Crystal record: MgPd2Zn (P4/mmm)

The starting structure is a calculated one from the Open Quantum Materials Database.

How was it computed?
r2SCAN: meta-GGA DFT (our DFT code), gave the structure
HSE06: hybrid DFT (our DFT code), relaxed for itself

Computing times, on virtual CPUs of a shared AMD EPYC server
Method | k-points | One run
r2SCAN (our DFT code) | 14×14×6 | 37 s on 1 CPU
r2SCAN+rVV10 (VASP) | 14×14×6 | not given
OFR2 (VASP) | 14×14×6 | not given
HSE12s (our DFT code) | 11×11×5 | 33 s on 4 CPUs
HSE06 (our DFT code) | 11×11×5 | 28 s on 4 CPUs
One run is the wall time to compute the 4-atom cell from scratch, at fixed geometry with those k-points, plus any analysis of its bands, orbitals and charges, which differs between methods.

The plasma energy is the unscreened one, from the bands' slopes on the Fermi surface, which was sampled on a fine grid of its own, and not on the k-mesh. It is not the plasmon's energy, which is shifted by transitions between bands. Among metals that have been measured, Drude fits to optical data mostly come within 10% of such values for simple and noble metals. They are up to about 40% lower for transition metals and their compounds, and lower still for strongly correlated ones. The mean over directions is a root mean square. The resistivity is only the part that phonons cause in a perfect, ordered crystal, by the Boltzmann equation with harmonic phonons and no thermal expansion. In tests, half of 74 compounds measured 1.1 to 2 times r2SCAN's value, or 1.2 to 2.1 times PBEsol's, in part from their defects. A quarter measured more, carbides often several times as much, and a few about a third less than was computed. The mean over directions is the inverse of the mean conductivity, and is near a polycrystal's value. HSE06 tends to make a metal's bands too wide and its moments too large, so a GGA is often nearer to measurement.

Where are the atoms?
{"space_group": "P4/mmm (No. 123)", "abc_angstrom": [2.962, 2.962, 6.745], "angles": [90, 90, 90], "sites": [["Mg", "1a", 0, 0, 0], ["Zn", "1b", 0, 0, 0.5], ["Pd", "2h", 0.5, 0.5, 0.2646]]}

What does the calculation predict?
Formation energy (eV/atom): r2SCAN gives −0.659, HSE06 gives −0.800
Volume per atom (Å³): r2SCAN gives 14.79, HSE06 gives 14.95
Resistivity from phonons at 300 K (mean over directions), in μΩ cm: r2SCAN gives 4.13
Drude plasma energy (mean over directions), in eV: r2SCAN gives 6.95

It has no band gap in r2SCAN. It has none in HSE12s or HSE06 either.

What is known of its stability?
At 0 K, r2SCAN finds no imaginary vibration in a supercell of 128 atoms.